Relaxed structures: SrPdSb2O6

In SrPdSb2O6, every Pd atom was replaced by Ni or Pt. Each began in the structure of SrPdSb2O6, and the atoms and the lattice relaxed within its symmetry.

SrPdSb2O6 (R3), relaxed in PBEsol (VASP):
{"group": "R3", "cell": {"a": 5.926, "c": 14.284}, "sites": [["O", "9b", 0.076, 0.3511, 0.5462], ["O", "9b", 0.0889, 0.6701, 0.0523], ["Pd", "3a", 0, 0, 0.4781], ["Sb", "3a", 0, 0, 0.2767], ["Sb", "3a", 0, 0, 0.79], ["Sr", "3a", 0, 0, 0.0144]]}

SrPdSb2O6 (R3), relaxed in r2SCAN (VASP):
{"group": "R3", "cell": {"a": 6.033, "c": 14.529}, "sites": [["O", "9b", 0.0989, 0.3552, 0.5443], ["O", "9b", 0.1091, 0.6945, 0.0514], ["Pd", "3a", 0, 0, 0.4769], ["Sb", "3a", 0, 0, 0.2826], ["Sb", "3a", 0, 0, 0.7945], ["Sr", "3a", 0, 0, 0.0134]]}

SrNiSb2O6 (R3), spin-polarized, relaxed in r2SCAN (VASP):
{"group": "R3", "cell": {"a": 5.376, "c": 17.433}, "sites": [["Ni", "3a", 0, 0, 0.5306], ["O", "9b", 0.0336, 0.3573, 0.7965], ["O", "9b", 0.0505, 0.7166, 0.259], ["Sb", "3a", 0, 0, 0.2046], ["Sb", "3a", 0, 0, 0.7498], ["Sr", "3a", 0, 0, 0.9941]]}

SrNiSb2O6 (R3), held on the lattice of SrPdSb2O6, spin-polarized, relaxed in PBEsol (VASP):
{"group": "R3", "cell": {"a": 5.926, "c": 14.284}, "sites": [["Ni", "3a", 0, 0, 0.4708], ["O", "9b", 0.0071, 0.5884, 0.0577], ["O", "9b", 0.03, 0.3025, 0.8743], ["Sb", "3a", 0, 0, 0.2725], ["Sb", "3a", 0, 0, 0.7917], ["Sr", "3a", 0, 0, 0.0233]]}

SrNiSb2O6 (R3), held on the lattice of SrPdSb2O6, spin-polarized, relaxed in r2SCAN (VASP):
{"group": "R3", "cell": {"a": 6.034, "c": 14.515}, "sites": [["Ni", "3a", 0, 0, 0.461], ["O", "9b", 0.026, 0.4211, 0.5422], ["O", "9b", 0.0876, 0.7519, 0.3957], ["Sb", "3a", 0, 0, 0.2654], ["Sb", "3a", 0, 0, 0.7929], ["Sr", "3a", 0, 0, 0.0216]]}
